Crystal record: W3TaSe3Te5 (Pm)

This crystal was derived from W3MoSe3Te5 (Pm; itself made from WTe2 by substitution) by replacing Mo by Ta.

VASP relaxed the cell in r2SCAN+D3(BJ), with PBE PAW potentials (Se, Te, Ta_pv, W_sv), a 450 eV cutoff, Gaussian smearing of 0.1 eV. That geometry also served for LDA (GPAW). A copy was also relaxed with PBE+D3(BJ) (VASP).

Computing times, on virtual CPUs of a shared server
Method | k-points | One run
r2SCAN+D3(BJ) (VASP) | 5×9×2 | not given
r2SCAN+D3(BJ) (GPAW) | 5×9×2 | 3.5 min on 8 CPUs
PBE+D3(BJ) (VASP) | 5×9×2 | not given
LDA (GPAW) | 5×9×2 | 2.2 min on 4 CPUs
r2SCAN+rVV10 (VASP) | 5×9×2 | not given
One run is the wall time to compute the 12-atom cell from scratch, at fixed geometry with those k-points, plus any analysis of its bands, orbitals and charges, which differs between methods.

The density of states is a broadened average over interpolated bands, and can be 20% or more from the value at the Fermi level itself.

Method | Formation energy (eV/atom) | Volume per atom (Å³) | Density of states within 0.4 eV of E_F (states/eV per atom)
r2SCAN+D3(BJ) | −0.334 | 24.15 | 0.29
PBE+D3(BJ) | −0.285 | 23.06 | 0.31
LDA | n/a | n/a | 0.34

It has no band gap in r2SCAN+D3(BJ), and the states at the Fermi level are mainly Te p and W d.

The crystal is monoclinic (Pm). Its primitive cell in POSCAR format:
W3TaSe3Te5
1.0
0 6.2583 0.012
3.4093 0 0
0 -0.9802 -13.5848
Se Ta Te W
3 1 5 3
Direct
0.1984 0.5 0.9217
0.2739 0.5 0.3616
0.893 0.5 0.1471
0.0294 0.5 0.5047
0.7547 0 0.3842
0.6844 0 0.8594
0.161 0 0.6579
0.3842 0 0.1272
0.6516 0.5 0.6089
0.9753 0 0.0192
0.6075 0.5 0.0059
0.3867 0 0.4928